Relaxed structures: AuCu

In AuCu, every Au atom was replaced by Ti or Ni. Each began in the structure of AuCu, and the atoms and the lattice relaxed within its symmetry.

AuCu (P4/mmm), relaxed in PBE (VASP):
{"group": "P4/mmm", "cell": {"a": 2.832, "c": 3.742}, "sites": [["Au", "1a", 0, 0, 0], ["Cu", "1d", 0.5, 0.5, 0.5]]}

AuCu (P4/mmm), relaxed in PW91 (GPAW) (doubtful: it relaxed to a cell whose proportions differ from the given one's by over 8%):
{"group": "P4/mmm", "cell": {"a": 2.936, "c": 3.525}, "sites": [["Au", "1a", 0, 0, 0], ["Cu", "1d", 0.5, 0.5, 0.5]]}

AuCu (P4/mmm), relaxed in MS2 (GPAW):
{"group": "P4/mmm", "cell": {"a": 2.793, "c": 3.661}, "sites": [["Au", "1a", 0, 0, 0], ["Cu", "1d", 0.5, 0.5, 0.5]]}

AuCu (P4/mmm), relaxed in LDA (SIESTA):
{"group": "P4/mmm", "cell": {"a": 2.774, "c": 3.605}, "sites": [["Au", "1a", 0, 0, 0], ["Cu", "1d", 0.5, 0.5, 0.5]]}

NiCu (P4/mmm), relaxed in PBE (VASP):
{"group": "P4/mmm", "cell": {"a": 2.509, "c": 3.607}, "sites": [["Cu", "1d", 0.5, 0.5, 0.5], ["Ni", "1a", 0, 0, 0]]}

NiCu (P4/mmm), relaxed in PW91 (GPAW):
{"group": "P4/mmm", "cell": {"a": 2.509, "c": 3.614}, "sites": [["Cu", "1d", 0.5, 0.5, 0.5], ["Ni", "1a", 0, 0, 0]]}

NiCu (P4/mmm), relaxed in MS2 (GPAW):
{"group": "P4/mmm", "cell": {"a": 2.456, "c": 3.564}, "sites": [["Cu", "1d", 0.5, 0.5, 0.5], ["Ni", "1a", 0, 0, 0]]}

NiCu (P4/mmm), held on the lattice of AuCu, spin-polarized, relaxed in PBE (VASP):
{"group": "P4/mmm", "cell": {"a": 2.833, "c": 3.739}, "sites": [["Cu", "1d", 0.5, 0.5, 0.5], ["Ni", "1a", 0, 0, 0]]}

NiCu (P4/mmm), held on the lattice of AuCu, spin-polarized, relaxed in PW91 (GPAW) (doubtful: it relaxed to a cell whose proportions differ from the given one's by over 8%):
{"group": "P4/mmm", "cell": {"a": 2.935, "c": 3.526}, "sites": [["Cu", "1d", 0.5, 0.5, 0.5], ["Ni", "1a", 0, 0, 0]]}

NiCu (P4/mmm), held on the lattice of AuCu, spin-polarized, relaxed in MS2 (GPAW):
{"group": "P4/mmm", "cell": {"a": 2.793, "c": 3.661}, "sites": [["Cu", "1d", 0.5, 0.5, 0.5], ["Ni", "1a", 0, 0, 0]]}
